Relaxed structures from a DFT study of Si on O's site in ZrO2 (P21/c)

They can include metastable forms and reference structures, such as a clean host or a free molecule. Learned potentials proposed many of the starting structures, and made any amorphous part.

A periodic cell (O47SiZr24, charge -3, net moment 1 μB), relaxed in DD-RSH-CAM:
72
Lattice="6.0144 -5.2253 -5.2696 6.0144 5.2253 -5.2696 3.4302 0 10.5104" pbc="T T T"
O 8.56 0.936 -7.143
Zr 10.236 -0.241 -6.788
Zr 7.348 -2.824 -6.425
Zr 7.35 2.403 -6.397
O 9.054 -1.705 -6.031
O 10.744 1.232 -5.344
O 11.398 -1.293 -5.155
O 6.207 3.979 -5.164
O 6.231 -1.301 -5.079
O 8.28 -3.731 -4.766
O 8.075 1.752 -4.531
Zr 9.812 -2.493 -4.147
Zr 9.778 2.79 -4.126
Zr 6.913 0.259 -3.761
Zr 12.001 0.159 -3.743
Zr 7.017 -4.867 -3.608
O 8.652 -0.803 -3.514
O 5.359 1.395 -2.829
O 5.28 -3.855 -2.73
O 10.484 1.291 -2.739
O 11.035 -1.342 -2.543
O 5.701 -1.241 -2.491
O 5.798 3.916 -2.508
O 2.575 1.007 -1.999
O 7.727 1.038 -1.98
Si 8.438 -3.272 -1.935
O 12.857 0.867 -1.861
Zr 9.288 -0.335 -1.565
Zr 14.575 -0.199 -1.551
Zr 4.178 -0.16 -1.524
Zr 6.501 2.421 -1.162
Zr 11.655 2.283 -1.101
Zr 6.209 -2.724 -1.043
O 2.985 -1.653 -0.775
O 8.209 3.558 -0.754
O 7.74 -1.056 -0.406
O 5.006 1.288 -0.251
O 10.095 1.192 -0.147
O 10.469 -1.354 0.088
O 5.191 -1.231 0.18
O 7.332 1.693 0.708
O 7.025 -3.464 0.837
Zr 8.808 -2.525 0.765
O 12.428 1.633 0.764
Zr 8.977 2.843 1.092
Zr 6.316 0.106 1.405
Zr 11.164 0.161 1.512
O 12.895 -0.94 1.826
O 7.783 4.335 1.82
O 7.857 -1.087 2.007
O 2.57 -0.977 1.963
O 4.821 1.223 2.343
O 9.638 -3.857 2.434
O 9.671 1.365 2.463
O 5.035 -1.463 2.737
O 10.095 3.911 2.737
O 10.235 -1.237 2.859
O 6.98 0.893 3.35
Zr 3.555 -0.394 3.707
Zr 8.572 -0.294 3.76
Zr 5.662 2.337 4.056
O 7.334 3.525 4.416
O 7.313 -1.722 4.541
O 9.239 -3.904 5.12
O 4.235 1.106 5.127
O 9.254 1.258 5.093
O 4.564 -1.383 5.41
O 6.476 1.675 5.94
Zr 8.114 2.876 6.303
Zr 8.072 -2.397 6.371
Zr 5.221 0.238 6.749
O 6.846 -0.941 7.118

A periodic cell (O47SiZr24, charge -4), relaxed in DD-RSH-CAM:
72
Lattice="6.0144 -5.2253 -5.2696 6.0144 5.2253 -5.2696 3.4302 0 10.5104" pbc="T T T"
O 8.566 0.94 -7.134
Zr 10.272 -0.232 -6.79
Zr 7.35 -2.826 -6.426
Zr 7.344 2.4 -6.391
O 9.068 -1.708 -6.038
O 10.695 1.228 -5.314
O 11.397 -1.322 -5.159
O 6.193 3.962 -5.187
O 6.228 -1.304 -5.078
O 8.268 -3.71 -4.763
O 8.059 1.752 -4.519
Zr 9.805 -2.497 -4.153
Zr 9.781 2.782 -4.129
Zr 6.905 0.249 -3.756
Zr 12.008 0.164 -3.77
Zr 7.04 -4.836 -3.524
O 8.645 -0.825 -3.505
O 5.232 -3.847 -2.753
O 5.351 1.381 -2.833
O 10.476 1.292 -2.727
O 11.05 -1.33 -2.558
O 5.703 -1.251 -2.494
O 5.798 3.886 -2.525
O 2.58 0.998 -1.994
O 7.719 1.023 -1.98
Si 8.441 -3.3 -1.915
O 12.85 0.854 -1.853
Zr 9.311 -0.337 -1.568
Zr 14.581 -0.195 -1.551
Zr 4.184 -0.18 -1.527
Zr 6.496 2.407 -1.164
Zr 11.654 2.275 -1.104
Zr 6.227 -2.766 -1.028
O 2.979 -1.657 -0.774
O 8.22 3.508 -0.756
O 7.748 -1.072 -0.442
O 5.002 1.273 -0.253
O 10.09 1.2 -0.136
O 10.507 -1.326 0.105
O 5.183 -1.233 0.182
Zr 8.797 -2.531 0.685
O 7.325 1.685 0.718
O 12.417 1.641 0.762
O 6.991 -3.423 0.888
Zr 8.978 2.834 1.092
Zr 6.306 0.102 1.413
Zr 11.169 0.16 1.526
O 12.905 -0.935 1.82
O 7.796 4.351 1.795
O 7.882 -1.052 1.979
O 2.567 -0.988 1.978
O 4.825 1.242 2.339
O 9.65 -3.861 2.433
O 9.666 1.368 2.472
O 5.039 -1.46 2.737
O 10.097 3.907 2.732
O 10.253 -1.219 2.889
O 6.964 0.883 3.363
Zr 3.539 -0.408 3.708
Zr 8.566 -0.298 3.753
Zr 5.642 2.353 4.052
O 7.329 3.521 4.402
O 7.311 -1.729 4.525
O 9.227 -3.897 5.104
O 4.215 1.11 5.12
O 9.246 1.246 5.094
O 4.562 -1.377 5.41
O 6.463 1.681 5.941
Zr 8.115 2.878 6.294
Zr 8.075 -2.402 6.369
Zr 5.217 0.244 6.751
O 6.842 -0.943 7.112

A periodic cell (O47SiZr24, charge +5, net moment 1 μB), relaxed in HSE06:
72
Lattice="6.0144 -5.2253 -5.2696 6.0144 5.2253 -5.2696 3.4302 0 10.5104" pbc="T T T"
O 8.491 0.826 -7.039
Zr 10.18 -0.293 -6.78
Zr 7.356 2.413 -6.395
O 9.088 -1.869 -5.98
O 11.484 -1.284 -5.189
O 6.281 -1.213 -5.192
O 10.774 1.176 -5.227
O 6.204 3.952 -5.154
O 8.024 1.835 -4.394
Zr 10.124 -2.463 -4.241
Zr 9.745 2.868 -4.093
O 8.026 -3.282 -3.849
Zr 6.813 0.388 -3.843
Zr 12.096 0.168 -3.665
O 8.618 -0.882 -3.5
Si 7.74 -2.064 -2.821
O 6.172 -1.565 -2.667
O 5.333 1.297 -2.742
O 10.49 1.335 -2.68
O 5.367 -3.97 -2.584
O 10.96 -1.338 -2.561
O 5.804 3.84 -2.534
O 12.881 0.92 -1.864
O 7.684 0.803 -1.836
O 2.466 0.845 -1.669
Zr 4.133 -0.158 -1.487
Zr 14.564 -0.235 -1.536
Zr 9.488 -0.085 -1.514
O 8.228 -2.052 -1.267
Zr 6.581 2.376 -1.128
Zr 6.153 -2.941 -0.851
O 3.087 -1.77 -0.765
O 8.254 3.522 -0.831
O 4.967 1.255 -0.106
O 10.114 1.282 -0.099
O 5.371 -1.297 0.095
O 10.403 -1.281 0.07
O 7.271 -3.61 0.676
O 7.267 1.729 0.78
O 12.446 1.683 0.795
Zr 9.01 -2.502 1.094
Zr 8.98 2.83 1.108
Zr 6.137 0.187 1.531
Zr 11.195 0.202 1.529
Zr 0.789 0.083 1.577
O 7.797 -0.966 1.725
O 12.88 -0.933 1.872
O 2.607 -0.753 1.872
O 7.788 4.308 1.871
O 9.672 -3.889 2.498
O 4.54 1.333 2.517
O 9.645 1.328 2.489
O 4.947 -1.358 2.743
O 10.102 -1.382 2.702
O 10.132 3.881 2.74
O 6.838 0.859 3.409
Zr 8.551 -0.202 3.687
Zr 3.499 -0.249 3.761
Zr 10.725 -2.742 4.111
Zr 5.664 -2.827 4.172
Zr 5.633 2.375 4.157
O 7.386 -1.74 4.465
O 7.287 3.534 4.484
O 4.055 1.237 5.144
O 9.172 1.314 5.094
O 9.325 -3.931 5.196
O 4.581 -1.279 5.394
O 6.353 1.7 6.072
Zr 8.092 -2.441 6.285
Zr 8.039 2.826 6.335
Zr 5.221 0.169 6.801
O 7.048 -0.882 7.155

A periodic cell (O47SiZr24, charge +5, net moment 1 μB), relaxed in DD-RSH-CAM:
72
Lattice="6.0144 -5.2253 -5.2696 6.0144 5.2253 -5.2696 3.4302 0 10.5104" pbc="T T T"
O 8.508 0.852 -7.07
Zr 10.173 -0.298 -6.785
Zr 7.359 2.411 -6.395
O 9.071 -1.855 -5.961
O 11.469 -1.283 -5.182
O 6.267 -1.213 -5.195
O 10.774 1.185 -5.233
O 6.181 3.957 -5.142
O 8.042 1.811 -4.424
Zr 10.117 -2.461 -4.236
Zr 9.73 2.875 -4.089
O 8.046 -3.288 -3.814
Zr 6.825 0.385 -3.843
Zr 12.101 0.164 -3.665
O 8.611 -0.891 -3.484
Si 7.749 -2.075 -2.8
O 6.19 -1.593 -2.67
O 5.347 1.287 -2.749
O 10.51 1.325 -2.686
O 5.364 -3.982 -2.584
O 10.953 -1.338 -2.558
O 5.791 3.842 -2.529
O 7.704 0.838 -1.864
O 12.902 0.94 -1.89
O 2.478 0.874 -1.7
Zr 14.558 -0.239 -1.536
Zr 4.123 -0.145 -1.483
Zr 9.49 -0.08 -1.519
O 8.229 -2.024 -1.255
Zr 6.583 2.378 -1.126
Zr 6.143 -2.942 -0.85
O 8.24 3.542 -0.799
O 3.054 -1.725 -0.726
O 4.97 1.267 -0.111
O 10.131 1.284 -0.11
O 5.354 -1.297 0.094
O 10.39 -1.279 0.075
O 7.269 -3.622 0.656
O 7.285 1.704 0.753
O 12.47 1.658 0.764
Zr 9.003 -2.5 1.085
Zr 8.975 2.829 1.109
Zr 6.141 0.191 1.526
Zr 11.2 0.204 1.522
Zr 0.782 0.082 1.58
O 7.779 -0.986 1.741
O 12.858 -0.966 1.896
O 2.581 -0.775 1.909
O 7.774 4.282 1.898
O 9.684 -3.885 2.479
O 4.559 1.327 2.51
O 9.658 1.326 2.478
O 4.934 -1.363 2.749
O 10.085 -1.372 2.703
O 10.121 3.885 2.751
O 6.856 0.879 3.382
Zr 8.546 -0.199 3.685
Zr 3.505 -0.264 3.769
Zr 10.723 -2.729 4.094
Zr 5.673 -2.835 4.17
Zr 5.639 2.37 4.151
O 7.369 -1.715 4.488
O 7.275 3.549 4.506
O 4.068 1.239 5.132
O 9.192 1.315 5.088
O 9.35 -3.921 5.192
O 4.57 -1.283 5.405
O 6.374 1.67 6.043
Zr 8.094 -2.438 6.28
Zr 8.034 2.822 6.336
Zr 5.224 0.172 6.798
O 7.046 -0.906 7.184

A periodic cell (O47SiZr24, charge +4), relaxed in r2SCAN:
72
Lattice="6.0144 -5.2253 -5.2696 6.0144 5.2253 -5.2696 3.4302 0 10.5104" pbc="T T T"
O 8.495 0.837 -7.081
Zr 10.222 -0.224 -6.848
Zr 7.332 2.373 -6.362
O 9.082 -1.803 -6.103
O 11.497 -1.203 -5.269
O 10.815 1.262 -5.338
O 6.277 -1.282 -5.157
O 6.221 3.919 -5.17
O 7.981 1.827 -4.362
Zr 10 -2.224 -4.311
Zr 9.738 2.811 -4.132
O 8.062 -3.284 -3.946
Zr 12.122 0.23 -3.752
Zr 6.914 0.175 -3.735
O 8.788 -0.69 -3.605
O 5.42 -3.929 -2.667
O 5.328 1.329 -2.708
O 10.509 1.351 -2.714
O 11.067 -1.329 -2.597
O 5.845 3.866 -2.554
O 5.779 -1.354 -2.525
Si 8.516 -3.409 -2.334
O 12.886 0.899 -1.887
O 7.629 0.712 -1.732
O 2.441 0.845 -1.7
Zr 9.462 -0.151 -1.621
Zr 4.18 -0.182 -1.52
Zr 14.565 -0.237 -1.549
O 8.305 -2.089 -1.358
Zr 6.491 2.337 -1.125
Zr 6.184 -2.766 -1.024
O 8.234 3.411 -0.852
O 3.064 -1.784 -0.796
O 10.094 1.235 -0.113
O 4.882 1.282 -0.055
O 10.413 -1.323 0.041
O 5.341 -1.264 0.111
O 7.239 -3.47 0.653
O 12.456 1.67 0.797
O 7.193 1.777 0.83
Zr 8.996 -2.503 1.101
Zr 8.96 2.782 1.129
Zr 0.823 0.066 1.509
Zr 6.113 0.178 1.501
Zr 11.185 0.192 1.5
O 7.796 -0.883 1.645
O 12.923 -0.9 1.787
O 7.838 4.383 1.766
O 2.632 -0.8 1.868
O 9.617 -3.87 2.528
O 9.601 1.31 2.508
O 4.982 -1.356 2.741
O 10.073 -1.362 2.712
O 4.163 1.518 2.652
O 10.109 3.857 2.752
O 6.678 0.816 3.406
Zr 8.514 -0.202 3.717
Zr 3.502 -0.431 3.839
Zr 10.718 -2.769 4.111
Zr 5.687 -2.879 4.185
Zr 5.637 2.42 4.209
O 7.394 -1.755 4.438
O 7.343 3.468 4.427
O 9.154 1.226 5.137
O 9.309 -3.973 5.175
O 4.018 1.17 5.189
O 4.583 -1.36 5.42
O 6.324 1.748 6.102
Zr 8.119 -2.397 6.356
Zr 8.089 2.774 6.36
Zr 5.18 0.168 6.824
O 6.914 -0.873 7.08

A periodic cell (O47SiZr24, charge +3, atomic moments summing to 0.6 μB), relaxed in r2SCAN:
72
Lattice="6.0144 -5.2253 -5.2696 6.0144 5.2253 -5.2696 3.4302 0 10.5104" pbc="T T T"
O 8.505 0.868 -7.079
Zr 10.241 -0.226 -6.839
Zr 7.343 2.4 -6.357
Zr 7.345 -2.798 -6.347
O 9.095 -1.762 -6.127
O 10.852 1.254 -5.359
O 11.439 -1.24 -5.223
O 6.262 3.986 -5.155
O 6.256 -1.245 -5.133
O 8.078 -3.413 -4.403
O 8.019 1.812 -4.387
Zr 9.837 -2.299 -4.228
Zr 9.777 2.808 -4.156
Zr 12.107 0.219 -3.764
Zr 6.895 0.215 -3.723
O 8.729 -0.694 -3.576
O 5.37 -3.899 -2.716
O 10.498 1.342 -2.727
O 5.318 1.362 -2.709
O 11.117 -1.295 -2.585
O 5.827 -1.348 -2.504
O 5.845 3.895 -2.545
O 12.877 0.902 -1.863
O 7.783 -4.205 -1.815
O 2.489 0.84 -1.751
O 7.61 0.716 -1.706
Si 8.957 -3.011 -1.602
Zr 9.46 -0.156 -1.623
Zr 14.603 -0.185 -1.569
Zr 4.236 -0.188 -1.493
Zr 6.455 2.374 -1.097
Zr 6.234 -2.792 -1.045
O 8.23 3.389 -0.86
O 3.092 -1.775 -0.815
O 4.888 1.279 -0.061
O 10.089 1.291 -0.118
O 5.382 -1.254 0.119
O 10.363 -1.264 0.075
O 7.186 -3.374 0.781
O 12.409 1.741 0.816
O 7.192 1.802 0.864
Zr 8.97 2.814 1.115
Zr 8.931 -2.379 1.251
Zr 0.893 0.223 1.482
Zr 6.043 0.248 1.531
Zr 11.179 0.23 1.519
O 7.856 4.419 1.749
O 2.621 -0.865 1.839
O 12.911 -0.877 1.774
O 7.768 -0.805 1.755
O 9.667 -3.873 2.491
O 9.601 1.352 2.52
O 4.266 1.396 2.592
O 4.979 -1.373 2.731
O 10.14 3.876 2.735
O 10.08 -1.312 2.774
O 6.711 0.873 3.445
Zr 3.44 -0.443 3.734
Zr 8.523 -0.171 3.754
Zr 5.683 -2.862 4.171
Zr 5.737 2.494 4.171
O 7.372 -1.72 4.443
O 7.404 3.517 4.434
O 3.795 1.425 4.966
O 9.206 -3.938 5.137
O 9.155 1.289 5.155
O 4.543 -1.212 5.377
O 6.278 1.792 6.071
Zr 8.124 -2.393 6.354
Zr 8.13 2.848 6.38
Zr 5.257 0.183 6.843
O 6.957 -0.846 7.083
